Relaxed structures: MgSiP2

In MgSiP2, a fraction x of the Mg atoms was replaced by Zn. Every composition used one cell of 8 atoms with 2 of these sites, and the atoms and the lattice relaxed.

MgSiP2 (I-42d), relaxed in WC (GPAW):
{"group": "I-42d", "cell": {"a": 5.739, "c": 10.079}, "sites": [["Mg", "4a", 0, 0, 0], ["P", "8d", 0.2076, 0.75, 0.625], ["Si", "4b", 0, 0, 0.5]]}

MgZnSi2P4 (I-4), relaxed in WC (GPAW):
{"group": "I-4", "cell": {"a": 5.511, "c": 10.414}, "sites": [["Mg", "2a", 0, 0, 0], ["P", "8g", 0.2218, 0.7596, 0.6293], ["Si", "2b", 0, 0, 0.5], ["Si", "2d", 0, 0.5, 0.75], ["Zn", "2c", 0, 0.5, 0.25]]}

ZnSiP2 (I-42d), relaxed in WC (GPAW):
{"group": "I-42d", "cell": {"a": 5.357, "c": 10.454}, "sites": [["P", "8d", 0.2356, 0.75, 0.625], ["Si", "4b", 0, 0, 0.5], ["Zn", "4a", 0, 0, 0]]}
